Relaxed structures: Cu2CdSnS4

In Cu2CdSnS4, one S atom in 16 was replaced by Si, Ge or I. All runs used one cell of 32 atoms, in which the atoms and the lattice relaxed.

Cu2CdSnS4 (I-42m), relaxed in r2SCAN+D3(BJ)-ATM:
{"group": "I-42m", "cell": {"a": 5.562, "c": 10.826}, "sites": [["Cd", "2a", 0, 0, 0], ["Cu", "4d", 0, 0.5, 0.25], ["S", "8i", 0.2417, 0.2417, 0.6399], ["Sn", "2b", 0, 0, 0.5]]}

Cu2CdSnS4 (I-42m), relaxed in HISS:
{"group": "I-42m", "cell": {"a": 5.592, "c": 10.87}, "sites": [["Cd", "2a", 0, 0, 0], ["Cu", "4d", 0, 0.5, 0.25], ["S", "8i", 0.2393, 0.2393, 0.635], ["Sn", "2b", 0, 0, 0.5]]}

Si substituting for S in Cu2CdSnS4 (I-42m), 1 in 16, relaxed in r2SCAN (doubtful: the k-mesh, or the interpolation on it, may be too coarse):
32
Lattice="5.5493 5.5493 0 -5.5905 5.5905 0.036 -0.0146 -5.5347 10.971" pbc="T T T"
Cd -0.009 0.009 0.061
S -1.377 4.121 1.504
S 1.428 6.927 1.504
S 1.455 1.434 1.584
S 4.115 4.094 1.584
Cu -2.724 5.587 2.724
Cu -0.038 8.274 2.724
Cu -0.026 2.746 2.797
Cu 2.803 5.576 2.797
Si -4.162 4.162 3.779
S -1.35 1.35 4.032
S 1.307 4.242 3.984
S -1.4 6.95 4.041
Sn 0.092 -0.092 5.47
Cd -2.806 2.806 5.5
Sn -0.024 5.573 5.534
Cd 2.735 2.814 5.56
S -1.415 -1.258 7.059
S -4.288 1.412 7.069
S 1.258 1.415 7.059
S -1.412 4.288 7.069
Cu -0.079 -2.745 8.203
Cu 2.745 0.079 8.203
Cu -2.851 0.073 8.27
Cu -0.073 2.851 8.27
S 1.408 -1.408 9.368
S -1.514 1.514 9.477
S 4.092 1.457 9.487
S 1.362 4.187 9.506
Cd -0.026 0.026 10.876
Sn 2.722 -2.722 10.963
Sn 2.734 2.816 10.986

Si substituting for S in Cu2CdSnS4 (I-42m), 1 in 16, relaxed in PBEsol:
32
Lattice="5.4976 5.4976 0 -5.5293 5.5293 0.0296 -0.0129 -5.4847 10.9254" pbc="T T T"
Cd -0.011 0.011 0.063
S -1.337 4.078 1.52
S 1.42 6.835 1.52
S 1.436 1.398 1.603
S 4.099 4.062 1.603
Cu -2.655 5.537 2.686
Cu -0.039 8.153 2.686
Cu -0.015 2.709 2.79
Cu 2.789 5.512 2.79
Si -4.101 4.101 3.713
S 1.313 4.184 3.939
S -1.347 1.347 4.008
S -1.39 6.888 4.012
Sn 0.103 -0.103 5.44
Cd -2.787 2.787 5.481
Cd 2.707 2.79 5.535
Sn -0.013 5.51 5.51
S -1.41 -1.256 7.039
S 1.256 1.41 7.039
S -4.229 1.407 7.054
S -1.407 4.229 7.054
Cu -0.082 -2.718 8.171
Cu -2.819 0.072 8.238
Cu 2.718 0.082 8.171
Cu -0.072 2.819 8.238
S 1.378 -1.378 9.3
S 4.069 1.429 9.427
S -1.484 1.484 9.42
S 1.342 4.156 9.437
Cd -0.024 0.024 10.836
Sn 2.685 -2.685 10.92
Sn 2.71 2.788 10.936

Si substituting for S in Cu2CdSnS4 (I-42m), 1 in 16, relaxed in r2SCAN+D3(BJ)-ATM (doubtful: the k-mesh, or the interpolation on it, may be too coarse):
32
Lattice="5.5261 5.5261 0 -5.5672 5.5672 0.0369 -0.0156 -5.5105 10.9246" pbc="T T T"
Cd -0.01 0.01 0.063
S -1.367 4.105 1.5
S 1.421 6.893 1.5
S 1.449 1.426 1.582
S 4.1 4.077 1.582
Cu -2.707 5.563 2.711
Cu -0.037 8.233 2.711
Cu -0.026 2.735 2.785
Cu 2.791 5.552 2.785
Si -4.141 4.141 3.761
S -1.344 1.344 4.016
S 1.303 4.223 3.964
S -1.397 6.923 4.025
Sn 0.095 -0.095 5.446
Cd -2.793 2.793 5.48
Cd 2.724 2.802 5.537
Sn -0.023 5.549 5.51
S -1.413 -1.249 7.031
S -4.272 1.41 7.041
S 1.249 1.413 7.031
S -1.41 4.272 7.041
Cu -0.084 -2.732 8.168
Cu -2.842 0.076 8.238
Cu 2.732 0.084 8.168
Cu -0.076 2.842 8.238
S 1.401 -1.401 9.323
S -1.509 1.509 9.437
S 4.075 1.451 9.447
S 1.353 4.173 9.465
Cd -0.026 0.026 10.826
Sn -2.806 -2.72 10.941
Sn 2.708 -2.708 10.918

Si substituting for S in Cu2CdSnS4 (I-42m), 1 in 16, relaxed in HSE06 (doubtful: the k-mesh, or the interpolation on it, may be too coarse):
32
Lattice="5.5547 5.5547 0 -5.6256 5.6256 0.0304 0.0057 -5.5605 11.0611" pbc="T T T"
Cd -0.001 0.001 0.045
S 1.449 1.462 1.542
S -1.41 4.129 1.491
S 4.093 4.105 1.542
S 1.426 6.964 1.491
Cu -2.718 5.657 2.679
Cu -0.103 8.273 2.679
Cu -0.04 2.763 2.838
Cu 2.791 5.595 2.838
Si -4.199 4.199 3.801
S -1.347 1.347 4.109
S 1.286 4.269 4.063
S -1.423 6.978 4.108
Sn 0.094 -0.094 5.529
Cd -2.822 2.822 5.547
Cd 2.722 2.832 5.62
Sn -0.042 5.596 5.586
S -1.391 -1.27 7.093
S -4.306 1.412 7.094
S 1.27 1.391 7.093
S -1.412 4.306 7.094
Cu -0.063 -2.767 8.278
Cu -2.847 0.063 8.325
Cu 2.767 0.063 8.278
Cu -0.063 2.847 8.325
S 1.434 -1.434 9.506
S -1.519 1.519 9.589
S 4.103 1.451 9.607
S 1.38 4.174 9.619
Sn 2.754 -2.754 11.042
Cd -0.022 0.022 10.974
Sn 2.745 2.81 11.072

Ge substituting for S in Cu2CdSnS4 (I-42m), 1 in 16, spin-polarized, relaxed in r2SCAN:
32
Lattice="5.5505 5.5505 0 -5.5936 5.5936 0.0252 -0.0032 -5.5473 11.009" pbc="T T T"
Sn -2.801 2.801 0.013
Cd -0.008 0.008 0.052
S -1.362 4.105 1.512
S 1.446 6.913 1.512
S 1.441 1.455 1.568
S 4.095 4.109 1.568
Cu -2.642 5.661 2.61
Cu -0.11 8.193 2.61
Cu -0.024 2.734 2.841
Cu 2.817 5.575 2.841
Ge -4.146 4.146 3.705
S 1.308 4.242 4.006
S -1.349 1.349 4.08
S -1.402 6.953 4.056
Sn 0.11 -0.11 5.505
Cd -2.827 2.827 5.541
Cd 2.73 2.821 5.592
Sn -0.021 5.571 5.564
S -1.406 -1.27 7.091
S -4.282 1.396 7.105
S 1.27 1.406 7.091
S -1.396 4.282 7.105
Cu -0.07 -2.754 8.232
Cu 2.754 0.07 8.232
Cu -2.841 0.06 8.301
Cu -0.06 2.841 8.301
S 1.41 -1.41 9.407
S 4.102 1.448 9.523
S -1.509 1.509 9.509
S 1.378 4.173 9.544
Cd -0.025 0.025 10.916
Sn 2.723 -2.723 10.99

Ge substituting for S in Cu2CdSnS4 (I-42m), 1 in 16, spin-polarized, relaxed in PBEsol:
32
Lattice="5.5018 5.5018 0 -5.5295 5.5295 0.021 -0.0065 -5.4953 10.9603" pbc="T T T"
Cd -0.01 0.01 0.062
S -1.319 4.063 1.521
S 1.439 6.821 1.521
S 1.433 1.411 1.594
S 4.091 4.069 1.594
Cu -2.576 5.605 2.607
Cu -0.103 8.077 2.607
Cu -0.008 2.697 2.82
Cu 2.805 5.509 2.82
Ge -4.082 4.082 3.64
S -1.345 1.345 4.042
S 1.316 4.185 3.954
S -1.39 6.891 4.038
Sn 0.12 -0.12 5.47
Cd -2.792 2.792 5.519
Sn -0.005 5.507 5.536
Cd 2.701 2.8 5.567
S -1.407 -1.262 7.068
S -4.226 1.395 7.085
S 1.262 1.407 7.068
S -1.395 4.226 7.085
Cu -0.08 -2.724 8.199
Cu 2.724 0.08 8.199
Cu -2.814 0.063 8.27
Cu -0.063 2.814 8.27
S 1.373 -1.373 9.325
S 4.079 1.422 9.458
S -1.484 1.484 9.45
S 1.355 4.147 9.471
Sn 2.678 -2.678 10.945
Cd -0.027 0.027 10.868
Sn 2.722 2.78 10.968

Ge substituting for S in Cu2CdSnS4 (I-42m), 1 in 16, spin-polarized, relaxed in r2SCAN+D3(BJ)-ATM:
32
Lattice="5.5265 5.5265 0 -5.5701 5.5701 0.0238 -0.0015 -5.5249 10.9658" pbc="T T T"
Sn -2.789 2.789 0.013
Cd -0.008 0.008 0.054
S -1.35 4.086 1.507
S 1.441 6.876 1.507
S 1.435 1.447 1.566
S 4.079 4.091 1.566
Cu -2.623 5.639 2.595
Cu -0.112 8.149 2.595
Cu -0.023 2.72 2.832
Cu 2.806 5.55 2.832
Ge -4.127 4.127 3.676
S 1.304 4.222 3.987
S -1.398 6.924 4.042
S -1.344 1.344 4.068
Sn 0.115 -0.115 5.48
Cd -2.82 2.82 5.517
Sn -0.019 5.546 5.542
Cd 2.718 2.809 5.57
S -1.4 -1.264 7.064
S -4.261 1.392 7.078
S 1.264 1.4 7.064
S -1.392 4.261 7.078
Cu -0.071 -2.744 8.2
Cu 2.744 0.071 8.2
Cu -2.829 0.06 8.269
Cu -0.06 2.829 8.269
S 1.403 -1.403 9.365
S 4.088 1.438 9.485
S -1.503 1.503 9.471
S 1.372 4.155 9.504
Sn 2.709 -2.709 10.948
Cd -0.026 0.026 10.869

I substituting for S in Cu2CdSnS4 (I-42m), 1 in 16, relaxed in r2SCAN (doubtful):
32
Lattice="5.6387 5.6387 0 -5.6285 5.6285 -0.0063 0.0012 -5.6399 11.0721" pbc="T T T"
Cd -0.011 0.011 0.106
S -1.357 4.173 1.432
S 1.466 6.996 1.432
S 1.481 1.516 1.527
S 4.123 4.158 1.527
Cu -2.497 5.854 2.433
Cu -0.215 8.135 2.433
Cu -0.005 2.829 2.791
Cu 2.81 5.644 2.791
S -1.429 1.429 3.898
I -4.229 4.229 3.908
S 1.366 4.272 3.984
S -1.367 7.006 4.027
Sn 0.017 5.622 5.526
Cd 2.796 2.843 5.56
Cd -2.656 2.656 5.726
Sn -0.194 0.194 5.821
S -4.295 1.317 7.116
S -1.317 4.295 7.116
S -1.469 -1.485 7.229
S 1.485 1.469 7.229
Cu -0.02 -2.863 8.34
Cu -2.854 -0.043 8.349
Cu 2.863 0.02 8.34
Cu 0.043 2.854 8.349
S 1.48 -1.48 9.452
S -1.479 1.479 9.472
S 4.216 1.422 9.604
S 1.426 4.212 9.63
Cd 0.005 -0.005 10.908
Sn 2.803 -2.803 11.016
Sn 2.826 2.813 11.057

I substituting for S in Cu2CdSnS4 (I-42m), 1 in 16, relaxed in PBEsol:
32
Lattice="5.5825 5.5825 0 -5.5729 5.5729 0.0046 -0.0093 -5.5732 11.0017" pbc="T T T"
Cd -0.011 0.011 0.089
S 1.447 1.487 1.536
S -1.332 4.134 1.457
S 4.096 4.136 1.536
S 1.448 6.914 1.457
Cu -2.498 5.778 2.442
Cu -0.195 8.081 2.442
Cu 0.002 2.794 2.779
Cu 2.788 5.58 2.779
S -1.41 1.41 3.883
I -4.171 4.171 3.864
S 1.359 4.224 3.938
S -1.373 6.955 3.987
Cd 2.763 2.82 5.512
Sn 0.011 5.572 5.499
Cd -2.626 2.626 5.701
Sn -0.172 0.172 5.779
S -4.255 1.334 7.103
S -1.334 4.255 7.103
S -1.483 -1.461 7.194
S 1.461 1.483 7.194
Cu -0.031 -2.814 8.286
Cu -2.837 -0.019 8.304
Cu 2.814 0.031 8.286
Cu 0.019 2.837 8.304
S 1.439 -1.439 9.376
S -1.459 1.459 9.408
S 4.17 1.412 9.514
S 1.389 4.193 9.544
Sn 2.765 -2.765 10.948
Cd -0.003 0.003 10.864
Sn 2.786 2.797 10.99

I substituting for S in Cu2CdSnS4 (I-42m), 1 in 16, relaxed in r2SCAN+D3(BJ)-ATM:
32
Lattice="5.6078 5.6078 0 -5.6016 5.6016 -0.0569 0.0529 -5.6607 11.0246" pbc="T T T"
Cd 0.008 -0.008 0.094
S -1.382 4.155 1.415
S 1.452 6.989 1.415
S 1.478 1.494 1.514
S 4.113 4.13 1.514
Cu -2.551 5.783 2.442
Cu -0.176 8.159 2.442
Cu -0.006 2.82 2.726
Cu 2.788 5.614 2.726
S -1.436 1.436 3.792
S 1.387 4.221 3.932
I -4.38 4.38 3.988
S -1.323 6.931 3.952
Cd -2.722 2.722 5.547
Cd 2.808 2.8 5.496
Sn 0.043 5.565 5.461
Sn -0.433 0.433 5.994
S -4.181 1.241 7.017
S -1.241 4.181 7.017
S -1.335 -1.597 7.151
S 1.597 1.335 7.151
Cu -2.738 -0.131 8.235
Cu 0.131 2.738 8.235
Cu 0.088 -2.941 8.307
Cu 2.941 -0.088 8.307
S 1.533 -1.533 9.428
S -1.397 1.397 9.381
S 4.263 1.345 9.549
S 1.487 4.121 9.524
Cd 0.055 -0.055 10.869
Sn -2.741 2.741 10.911
Sn 2.868 2.74 10.975

I substituting for S in Cu2CdSnS4 (I-42m), 1 in 16, relaxed in HSE06:
32
Lattice="5.6592 5.6592 0 -5.6593 5.6593 0.0599 -0.0588 -5.6004 11.0828" pbc="T T T"
Cd -0.018 0.018 0.103
S -1.359 4.171 1.428
S 1.488 7.018 1.428
S 1.489 1.535 1.504
S 4.124 4.17 1.504
Cu -2.505 5.872 2.488
Cu -0.213 8.164 2.488
Cu -0.014 2.822 2.857
Cu 2.838 5.673 2.857
I -4.141 4.141 3.839
S -1.361 1.361 4.081
S 1.31 4.349 4.071
S -1.41 7.07 4.133
Cd 2.766 2.893 5.602
Sn -0.03 5.689 5.584
Sn -0.042 0.042 5.796
Cd -2.65 2.65 5.799
S -4.414 1.412 7.13
S -1.412 4.414 7.13
S -1.575 -1.345 7.219
S 1.345 1.575 7.219
Cu -0.13 -2.778 8.337
Cu 2.778 0.13 8.337
Cu -2.966 0.064 8.419
Cu -0.064 2.966 8.419
S 1.428 -1.428 9.48
S -1.575 1.575 9.593
S 4.143 1.516 9.657
S 1.365 4.294 9.727
Cd -0.044 0.044 10.937
Sn 2.737 -2.737 11.033
Sn 2.769 2.89 11.105
